Relaxed structures: TiMo2Al2

Films of TiMo2Al2 with (100) faces were cut to different thicknesses. Each has the bulk's composition, and bare surfaces. Indices refer to the conventional cell of the ordered crystal (P4/mbm). The in-plane lattice was held at the bulk's, and all atoms relaxed.

The (100) surface of TiMo2Al2 (P4/mbm), 6.7 Å film, relaxed in r2SCAN:
10
Lattice="6.7516 0 0 0 3.3905 0 0 0 18.6856" pbc="T T F"
Al 2.65 0 6.6
Mo 4.734 1.695 6.776
Ti 6.593 0 7.617
Al 4.134 0 8.623
Mo 2.143 1.695 8.74
Mo 5.519 1.695 9.946
Al 0.758 0 10.063
Ti 3.217 0 11.068
Mo 1.358 1.695 11.91
Al 6.026 0 12.086

The (100) surface of TiMo2Al2 (P4/mbm), 6.7 Å film, relaxed in PBEsol:
10
Lattice="6.7274 0 0 0 3.3673 0 0 0 18.6856" pbc="T T F"
Al 2.647 0 6.569
Mo 4.739 1.684 6.813
Ti 6.583 0 7.628
Al 4.105 0 8.629
Mo 2.108 1.684 8.712
Mo 5.472 1.684 9.974
Al 0.741 0 10.057
Ti 3.219 0 11.057
Mo 1.375 1.684 11.873
Al 6.011 0 12.116

The (100) surface of TiMo2Al2 (P4/mbm), 6.7 Å film, relaxed in r2SCAN+SOC:
10
Lattice="6.7547 0 0 0 3.3896 0 0 0 18.6856" pbc="T T F"
Al 2.651 0 6.599
Mo 4.735 1.695 6.776
Ti 6.596 0 7.617
Al 4.136 0 8.623
Mo 2.145 1.695 8.74
Mo 5.523 1.695 9.946
Al 0.759 0 10.063
Ti 3.219 0 11.068
Mo 1.358 1.695 11.91
Al 6.028 0 12.087

The (100) surface of TiMo2Al2 (P4/mbm), 10.1 Å film, relaxed in r2SCAN:
15
Lattice="6.7516 0 0 0 3.3905 0 0 0 22.0493" pbc="T T F"
Al 2.71 0 6.581
Mo 4.825 1.695 6.738
Ti 6.682 0 7.627
Al 4.206 0 8.565
Mo 2.212 1.695 8.754
Mo 5.571 1.695 9.893
Al 0.853 0 10.125
Ti 3.376 0 11.025
Al 5.899 0 11.924
Mo 1.18 1.695 12.156
Mo 4.54 1.695 13.295
Al 2.546 0 13.485
Ti 0.069 0 14.422
Mo 1.926 1.695 15.311
Al 4.041 0 15.468

The (100) surface of TiMo2Al2 (P4/mbm), 10.1 Å film, relaxed in PBEsol:
15
Lattice="6.7274 0 0 0 3.3673 0 0 0 22.0493" pbc="T T F"
Al 2.715 0 6.546
Mo 4.838 1.684 6.777
Ti 6.682 0 7.645
Al 4.175 0 8.575
Mo 2.174 1.684 8.711
Mo 5.533 1.684 9.911
Al 0.851 0 10.121
Ti 3.364 0 11.025
Al 5.877 0 11.928
Mo 1.194 1.684 12.139
Mo 4.553 1.684 13.338
Al 2.552 0 13.474
Ti 0.045 0 14.404
Mo 1.889 1.684 15.272
Al 4.012 0 15.504

The (100) surface of TiMo2Al2 (P4/mbm), 10.1 Å film, relaxed in r2SCAN+SOC:
15
Lattice="6.7547 0 0 0 3.3896 0 0 0 22.0493" pbc="T T F"
Al 2.71 0 6.58
Mo 4.826 1.695 6.738
Ti 6.685 0 7.626
Al 4.207 0 8.564
Mo 2.213 1.695 8.754
Mo 5.574 1.695 9.893
Al 0.853 0 10.125
Ti 3.377 0 11.025
Al 5.901 0 11.924
Mo 1.181 1.695 12.157
Mo 4.542 1.695 13.295
Al 2.547 0 13.485
Ti 0.069 0 14.423
Mo 1.929 1.695 15.312
Al 4.044 0 15.47

The (100) surface of TiMo2Al2 (P4/mbm), 13.5 Å film, relaxed in r2SCAN:
20
Lattice="6.7516 0 0 0 3.3905 0 0 0 25.413" pbc="T T F"
Al 2.672 0 6.573
Mo 4.787 1.695 6.731
Ti 6.643 0 7.617
Al 4.164 0 8.558
Mo 2.172 1.695 8.744
Mo 5.532 1.695 9.876
Al 0.824 0 10.119
Ti 3.336 0 11.024
Al 5.862 0 11.887
Mo 1.141 1.695 12.17
Mo 4.516 1.695 13.243
Al 2.486 0 13.526
Ti 6.712 0 14.389
Al 4.2 0 15.294
Mo 2.157 1.695 15.537
Mo 5.548 1.695 16.669
Al 0.788 0 16.855
Ti 3.267 0 17.796
Mo 1.412 1.695 18.682
Al 6.048 0 18.84

The (100) surface of TiMo2Al2 (P4/mbm), 13.5 Å film, relaxed in PBEsol:
20
Lattice="6.7274 0 0 0 3.3673 0 0 0 25.413" pbc="T T F"
Al 2.673 0 6.55
Mo 4.797 1.684 6.776
Ti 6.636 0 7.643
Al 4.132 0 8.577
Mo 2.138 1.684 8.717
Mo 5.499 1.684 9.894
Al 0.824 0 10.125
Ti 3.327 0 11.034
Al 5.839 0 11.895
Mo 1.135 1.684 12.166
Mo 4.499 1.684 13.247
Al 2.475 0 13.518
Ti 6.691 0 14.379
Al 4.188 0 15.288
Mo 2.135 1.684 15.519
Mo 5.502 1.684 16.696
Al 0.769 0 16.836
Ti 3.273 0 17.77
Mo 1.433 1.684 18.637
Al 6.037 0 18.863

The (100) surface of TiMo2Al2 (P4/mbm), 13.5 Å film, relaxed in r2SCAN+SOC:
20
Lattice="6.7547 0 0 0 3.3896 0 0 0 25.413" pbc="T T F"
Al 2.671 0 6.573
Mo 4.787 1.695 6.73
Ti 6.645 0 7.616
Al 4.167 0 8.558
Mo 2.176 1.695 8.748
Mo 5.537 1.695 9.875
Al 0.825 0 10.119
Ti 3.337 0 11.024
Al 5.864 0 11.886
Mo 1.141 1.695 12.17
Mo 4.518 1.695 13.243
Al 2.487 0 13.527
Ti 6.715 0 14.389
Al 4.202 0 15.294
Mo 2.16 1.695 15.538
Mo 5.554 1.695 16.665
Al 0.789 0 16.855
Ti 3.268 0 17.797
Mo 1.41 1.695 18.683
Al 6.049 0 18.84
